Relaxed structures: SrIn2O4

In SrIn2O4, every In atom was replaced by Al, Y or La. Each began in the structure of SrIn2O4, and the atoms and the lattice relaxed within its symmetry.

SrIn2O4 (Fd-3m), relaxed in r2SCAN:
{"group": "Fd-3m", "origin": 2, "cell": {"a": 9.47}, "sites": [["In", "16d", 0, 0, 0.5], ["O", "32e", 0.0181, 0.0181, 0.7319], ["Sr", "8a", 0.125, 0.125, 0.125]]}

SrIn2O4 (Fd-3m), relaxed in r2SCAN+rVV10:
{"group": "Fd-3m", "origin": 2, "cell": {"a": 9.442}, "sites": [["In", "16d", 0, 0, 0.5], ["O", "32e", 0.018, 0.018, 0.732], ["Sr", "8a", 0.125, 0.125, 0.125]]}

SrAl2O4 (Fd-3m), relaxed in PBEsol:
{"group": "Fd-3m", "origin": 2, "cell": {"a": 8.656}, "sites": [["Al", "16d", 0, 0, 0.5], ["O", "32e", 0.0235, 0.0235, 0.7265], ["Sr", "8a", 0.125, 0.125, 0.125]]}

SrAl2O4 (Fd-3m), relaxed in r2SCAN+rVV10:
{"group": "Fd-3m", "origin": 2, "cell": {"a": 8.639}, "sites": [["Al", "16d", 0, 0, 0.5], ["O", "32e", 0.0238, 0.0238, 0.7262], ["Sr", "8a", 0.125, 0.125, 0.125]]}

SrY2O4 (Fd-3m), relaxed in r2SCAN+rVV10:
{"group": "Fd-3m", "origin": 2, "cell": {"a": 9.752}, "sites": [["O", "32e", 0.0168, 0.0168, 0.7332], ["Sr", "8a", 0.125, 0.125, 0.125], ["Y", "16d", 0, 0, 0.5]]}

SrLa2O4 (Fd-3m), relaxed in r2SCAN:
{"group": "Fd-3m", "origin": 2, "cell": {"a": 10.321}, "sites": [["La", "16d", 0, 0, 0.5], ["O", "32e", 0.014, 0.014, 0.736], ["Sr", "8a", 0.125, 0.125, 0.125]]}

SrLa2O4 (Fd-3m), relaxed in PBEsol:
{"group": "Fd-3m", "origin": 2, "cell": {"a": 10.237}, "sites": [["La", "16d", 0, 0, 0.5], ["O", "32e", 0.0141, 0.0141, 0.7359], ["Sr", "8a", 0.125, 0.125, 0.125]]}

SrLa2O4 (Fd-3m), relaxed in r2SCAN+rVV10:
{"group": "Fd-3m", "origin": 2, "cell": {"a": 10.288}, "sites": [["La", "16d", 0, 0, 0.5], ["O", "32e", 0.0138, 0.0138, 0.7362], ["Sr", "8a", 0.125, 0.125, 0.125]]}

SrY2O4 (Fd-3m), held on the lattice of SrIn2O4, relaxed in r2SCAN:
{"group": "Fd-3m", "origin": 2, "cell": {"a": 9.47}, "sites": [["O", "32e", 0.0156, 0.0156, 0.7344], ["Sr", "8a", 0.125, 0.125, 0.125], ["Y", "16d", 0, 0, 0.5]]}

SrY2O4 (Fd-3m), held on the lattice of SrIn2O4, relaxed in PBEsol:
{"group": "Fd-3m", "origin": 2, "cell": {"a": 9.453}, "sites": [["O", "32e", 0.0156, 0.0156, 0.7344], ["Sr", "8a", 0.125, 0.125, 0.125], ["Y", "16d", 0, 0, 0.5]]}

SrY2O4 (Fd-3m), held on the lattice of SrIn2O4, relaxed in r2SCAN+rVV10:
{"group": "Fd-3m", "origin": 2, "cell": {"a": 9.442}, "sites": [["O", "32e", 0.0155, 0.0155, 0.7345], ["Sr", "8a", 0.125, 0.125, 0.125], ["Y", "16d", 0, 0, 0.5]]}
